Crystal record: Ca5N2SeS (Cm)

This crystal was built from Sr5N2S2 (C2/m) by replacing 50% of the S by Se in an ordered pattern, then replacing Sr by Ca.

How was it computed?
Structure relaxed by HSE06 in the program VASP. Relaxed separately: r2SCAN (VASP) and the machine-learned potential SevenNet-0+D3(BJ).

Computing times, on virtual CPUs of a shared Intel Xeon server
Method | k-points | One run
HSE06 (VASP) | 3×3×2 | not given
r2SCAN (VASP) | 5×5×4 | not given
GLLB-SC (GPAW) | 5×5×4 | 10 min on 2 CPUs
HLE17 (VASP) | 5×5×4 | not given
RS-DDH (VASP) | 3×3×2 | not given
SevenNet-0+D3(BJ) | n/a | under 1 s on 1 CPU
One run is the wall time to compute the 9-atom cell from scratch, at fixed geometry with those k-points, plus any analysis of its bands, orbitals and charges, which differs between methods. One run of RS-DDH (VASP) leaves out the run for its permittivity. Semilocal runs correct the energies, forces and stresses of HSE06 (VASP) for a coarse k-mesh, and a single run's time leaves them out.

The formation energy's elemental references include the S8 molecule. The HSE06 k-mesh is coarse, which can put its gap about 0.05 eV off.

Where are the atoms?
data_Ca5N2SeS
_symmetry_space_group_name_H-M 'Cm'
_symmetry_Int_Tables_number 8
_cell_length_a 13.209
_cell_length_b 4.665
_cell_length_c 7.606
_cell_angle_alpha 90
_cell_angle_beta 124.76
_cell_angle_gamma 90
loop_
_atom_site_label
_atom_site_fract_x
_atom_site_fract_y
_atom_site_fract_z
N1 0.1145 0 0.416
N2 0.8875 0 0.5801
Se1 0.3739 0 0.0328
S1 0.6216 0 0.9656
Ca1 0.0079 0 0.0109
Ca2 0.1123 0 0.7229
Ca3 0.8767 0 0.2644
Ca4 0.3534 0 0.6193
Ca5 0.6525 0 0.3881

What does the calculation predict?
Band gap (eV): HSE06 gives 2.23, r2SCAN gives 1.75
Formation energy (eV/atom): HSE06 gives −1.365, r2SCAN gives −1.532, SevenNet-0+D3(BJ) gives −1.464
Volume per atom (Å³): HSE06 gives 21.39, r2SCAN gives 21.40, SevenNet-0+D3(BJ) gives 20.89
Bulk modulus (GPa): SevenNet-0+D3(BJ) gives 61

In HSE06 the gap is direct; the valence edge is mainly N p and Se p. GLLB-SC in the program GPAW disagrees on the band gap, giving 3.27 eV.

What is known of its stability?
At 0 K, SevenNet-0+D3(BJ) finds no imaginary vibration in a supercell of 72 atoms.